Relaxed structures: Pd4GeSi

In Pd4GeSi, a fraction x of the Ge atoms was replaced by Zr. Every composition used one cell of 18 atoms with 3 of these sites, and the atoms and the lattice relaxed.

Pd12ZrGe2Si3 (P-6), relaxed in PBE (Quantum ESPRESSO):
{"group": "P-6", "cell": {"a": 6.925, "c": 6.628}, "sites": [["Ge", "1d", "1/3", "2/3", 0.5], ["Ge", "1f", "2/3", "1/3", 0.5], ["Pd", "3j", 0.0027, 0.2581, 0], ["Pd", "3k", 0.2703, 0.0168, 0.5], ["Pd", "6l", 0.0253, 0.6228, 0.2435], ["Si", "1c", "1/3", "2/3", 0], ["Si", "2g", 0, 0, 0.2535], ["Zr", "1e", "2/3", "1/3", 0]]}

Pd12Zr2GeSi3 (P-6), unstable to distortion according to a learned potential, relaxed in PBE (Quantum ESPRESSO):
{"group": "P-6", "cell": {"a": 7.32, "c": 5.993}, "sites": [["Ge", "1f", "2/3", "1/3", 0.5], ["Pd", "3j", 0.0153, 0.2874, 0], ["Pd", "3k", 0.276, 0.0143, 0.5], ["Pd", "6l", 0.0049, 0.6276, 0.2467], ["Si", "1c", "1/3", "2/3", 0], ["Si", "2g", 0, 0, 0.2428], ["Zr", "1d", "1/3", "2/3", 0.5], ["Zr", "1e", "2/3", "1/3", 0]]}

Pd4ZrSi (P-6), relaxed in PBE (Quantum ESPRESSO):
{"group": "P-6", "cell": {"a": 7.317, "c": 6.183}, "sites": [["Pd", "3j", 0.3773, 0.0543, 0], ["Pd", "3k", 0.4218, 0.0799, 0.5], ["Pd", "6l", 0.0353, 0.7116, 0.2473], ["Si", "1a", 0, 0, 0], ["Si", "2i", "2/3", "1/3", 0.2281], ["Zr", "1b", 0, 0, 0.5], ["Zr", "1c", "1/3", "2/3", 0], ["Zr", "1d", "1/3", "2/3", 0.5]]}
